Computed properties of TiCoNi2Si2 (Pmc21)

The starting structure is that of TiNiSi (Pnma), with 1/2 of the Ti replaced by Co in one ordered arrangement.

The geometry is from LDA (VASP, 450 eV cutoff) under symmetry constraints. Values from the machine-learned potential PET-OMat-S follow a separate relaxation.

Computing times, on virtual CPUs of a shared server
Method | k-points | One run
LDA (VASP) | 9×4×5 | 4.8 min on 1 CPU
PET-OMat-S | n/a | under 1 s on 1 CPU
One run is the wall time to compute the 12-atom cell from scratch, at fixed geometry with those k-points, plus any analysis of its bands, orbitals and charges, which differs between methods.

The density of states is a broadened average over interpolated bands, and can be 20% or more from the value at the Fermi level itself. The properties listed below are for a state with no moment on Co or Ni.

data_TiCoNi2Si2
_symmetry_space_group_name_H-M 'Pmc21'
_symmetry_Int_Tables_number 26
_cell_length_a 3.468
_cell_length_b 6.846
_cell_length_c 5.884
_cell_angle_alpha 90
_cell_angle_beta 90
_cell_angle_gamma 90
loop_
_atom_site_label
_atom_site_fract_x
_atom_site_fract_y
_atom_site_fract_z
Si1 0 0.0986 0.7697
Si2 0.5 0.3622 0.232
Ti1 0 0.5846 0.0359
Co1 0.5 0.1063 0.4877
Ni1 0 0.1915 0.1302
Ni2 0.5 0.6852 0.3445

Property | LDA | PET-OMat-S
Formation energy (eV/atom) | −0.670 | −0.576
Volume per atom (Å³) | 11.64 | 12.26
Bulk modulus (GPa) | 206 | 171
Density of states within 0.4 eV of E_F (states/eV per atom) | 0.78 | n/a
Shear modulus (GPa) | 58 | 50
Highest phonon at Γ (cm⁻¹) | 486 | 454

It has no band gap in LDA, and the states at the Fermi level are mainly Co d, Ni d and Ti d.

At 0 K, LDA finds no imaginary vibration at the zone centre.